Relaxed structures: GeF2

The amount of Sn in GeF2 was varied, by putting it in place of one Ge atom in cells of 48, 24 and 12 atoms. In each cell the atoms and the lattice relaxed.

Sn substituting for Ge in GeF2 (P212121), 6.25% Sn, relaxed in r2SCAN+rVV10:
48
Lattice="-0.0185 5.1221 8.0194 -0.016 -5.1265 8.0224 8.9805 5.1225 -0.0215" pbc="T T T"
F 8.578 3.783 1.754
F 0.313 1.296 2.346
Ge 3.391 2.592 2.974
Ge 7.815 2.639 3.034
F 2.321 -0.451 3.728
F 6.929 4.602 3.795
F 4.666 3.021 4.216
F 0.174 -2.065 4.253
Ge 1.067 -0.066 5.009
Ge 5.613 5.073 5.033
F 2.546 1.357 5.724
F 7.039 1.36 5.738
F 7.07 6.505 5.72
F 1.923 -1.217 6.249
F 1.864 3.952 6.282
F 6.339 3.97 6.298
Ge 3.358 2.488 6.972
Ge 7.815 7.641 7.01
Ge 7.922 2.376 7.066
F 8.705 0.559 7.677
F 4.281 0.503 7.802
F 4.276 5.578 7.803
F 8.752 5.619 7.784
F 2.042 -3.034 8.2
F 2.061 2.102 8.219
F 6.494 7.185 8.214
F 6.562 2.016 8.269
Ge 1.059 0.046 9.041
Ge 5.595 0.027 9.003
Sn 1.278 5.107 9.009
Ge 5.611 5.168 8.998
F 4.14 -1.35 9.75
F 4.17 3.723 9.755
F 8.625 3.782 9.757
F 0.312 1.218 10.287
F 4.849 1.197 10.301
F 4.809 6.32 10.272
Ge 3.414 2.521 10.992
Ge 7.884 2.566 11.009
F 2.401 -0.524 11.789
F 6.879 4.682 11.808
F 0.178 -2.039 12.295
F 4.638 3.022 12.258
Ge 1.066 -0.092 12.976
Ge 5.6 5.099 13.036
F 2.568 1.376 13.742
F 6.373 3.927 14.304
Ge 3.329 2.549 14.961

Sn substituting for Ge in GeF2 (P212121), 6.25% Sn, relaxed in rVV10:
48
Lattice="0.0027 5.2423 7.9087 -0.0044 -5.2533 7.9157 9.1288 5.2544 -0.0045" pbc="T T T"
F 0.32 1.222 2.445
Ge 3.401 2.693 2.972
Ge 7.916 2.686 3.003
F 2.385 -0.544 3.611
F 7.003 4.674 3.66
F 0.151 -2.077 4.268
F 4.719 3.166 4.276
Ge 1.081 -0.072 4.937
Ge 5.667 5.188 4.962
F 7.199 6.72 5.548
F 2.609 1.455 5.559
F 7.158 1.485 5.555
F 1.965 -1.168 6.284
F 1.917 4.124 6.302
F 6.456 4.123 6.328
Ge 3.475 2.527 6.915
Ge 7.995 7.82 6.925
Ge 8.07 2.486 6.957
F 8.924 0.607 7.482
F 4.39 0.565 7.613
F 4.363 5.781 7.631
F 8.952 5.798 7.599
F 2.122 -3.117 8.206
F 6.707 2.026 8.248
F 2.127 2.102 8.212
F 6.644 7.312 8.196
Ge 1.145 0.042 8.896
Ge 5.749 0.046 8.882
Sn 1.353 5.203 8.87
Ge 5.743 5.306 8.879
F 4.234 -1.454 9.535
F 4.24 3.746 9.527
F 8.819 3.776 9.518
F 8.717 9.03 9.522
F 0.331 1.154 10.252
F 4.939 1.16 10.27
F 4.9 6.399 10.256
Ge 3.444 2.606 10.884
Ge 8.005 2.629 10.881
F 2.446 -0.565 11.546
F 6.999 4.747 11.551
F 0.164 -2.044 12.219
F 4.727 3.159 12.184
Ge 1.082 -0.071 12.811
Ge 5.685 5.208 12.832
F 2.634 1.477 13.477
F 6.513 4.094 14.212
Ge 3.465 2.6 14.802

Sn substituting for Ge in GeF2 (P212121), 12.5% Sn, relaxed in r2SCAN+rVV10:
24
Lattice="4.5235 5.1259 -0.0503 4.5383 -5.1386 -0.0083 -4.4803 0.0381 -7.981" pbc="T T T"
F -2.439 2.083 -7.852
F 2.157 2.057 -7.803
Sn -3.164 -0.023 -7.031
Ge 1.156 0.077 -7.012
F 4.171 -1.31 -6.252
F -0.293 -1.334 -6.218
F 0.418 1.255 -5.773
F 0.42 -3.807 -5.655
Ge 3.527 2.524 -5.054
Ge 3.43 -2.482 -4.988
F 2.35 4.707 -4.311
F 2.493 -0.578 -4.203
F 4.748 -2.057 -3.782
F 0.209 -2.029 -3.704
Ge 1.126 -0.051 -3.055
Ge 5.653 -0.051 -3.032
F 2.608 -3.757 -2.295
F 2.665 1.417 -2.349
F 6.509 -1.21 -1.792
F 1.799 -1.051 -1.674
Ge 3.378 2.555 -1.076
Ge 3.506 -2.796 -0.959
F 4.248 -4.565 -0.33
F 4.316 0.467 -0.233

Sn substituting for Ge in GeF2 (P212121), 12.5% Sn, relaxed in rVV10:
24
Lattice="4.5651 5.2736 -0.015 4.5649 -5.2733 0.012 -4.5626 0.0211 -7.9169" pbc="T T T"
F -2.465 2.146 -7.665
F 2.135 2.103 -7.6
Sn -3.183 -0.041 -6.967
Ge 1.161 0.073 -6.937
F -0.306 -1.489 -6.29
F 4.193 -1.459 -6.289
F 0.334 1.165 -5.577
F 4.908 1.249 -5.467
Ge 3.474 2.603 -4.953
Ge 3.377 -2.554 -4.908
F 2.457 -0.579 -4.252
F 2.361 4.797 -4.327
F 4.728 -2.082 -3.642
F 0.149 -2.032 -3.596
Ge 1.085 -0.042 -3.002
Ge 5.65 -0.049 -2.975
F 2.649 1.505 -2.376
F 2.581 -3.784 -2.347
F 6.555 -1.164 -1.639
F 1.855 -1.058 -1.572
Ge 3.529 -2.825 -0.951
Ge 3.45 2.629 -1.034
F 4.324 -4.662 -0.383
F 4.372 0.535 -0.279

Sn substituting for Ge in GeF2 (P212121), 25% Sn, relaxed in r2SCAN+rVV10 (doubtful):
12
Lattice="4.782 0.0059 -0.1643 0.0067 4.9706 -0.0638 -0.2841 -0.0953 7.9659" pbc="T T T"
F 2.21 1.8 -0.034
Sn 1.294 4.859 0.865
F 4.224 3.868 1.773
F 0.533 1.488 2.16
Ge 3.694 2.367 2.785
F 2.226 4.24 3.64
F -0.023 2.938 4.35
Ge 0.972 4.846 4.825
F 2.66 1.316 5.433
F 1.657 3.897 6.245
Ge 3.4 2.197 6.855
F 4.186 0.442 7.467

Sn substituting for Ge in GeF2 (P212121), 25% Sn, relaxed in rVV10 (doubtful: it relaxed to a cell whose proportions differ from the given one's by over 8%):
12
Lattice="4.5789 0.0138 -0.009 0.0138 5.3042 -0.0161 -0.0145 -0.0264 7.938" pbc="T T T"
F 2.134 2.137 0.271
Sn 1.374 5.247 0.938
F 4.234 3.802 1.621
F 0.321 1.232 2.43
Ge 3.473 2.615 2.988
F 2.379 4.773 3.614
F 0.154 3.217 4.31
Ge 1.068 5.231 4.923
F 2.604 1.504 5.557
F 1.903 4.208 6.321
Ge 3.533 2.479 6.925
F 4.304 0.609 7.563
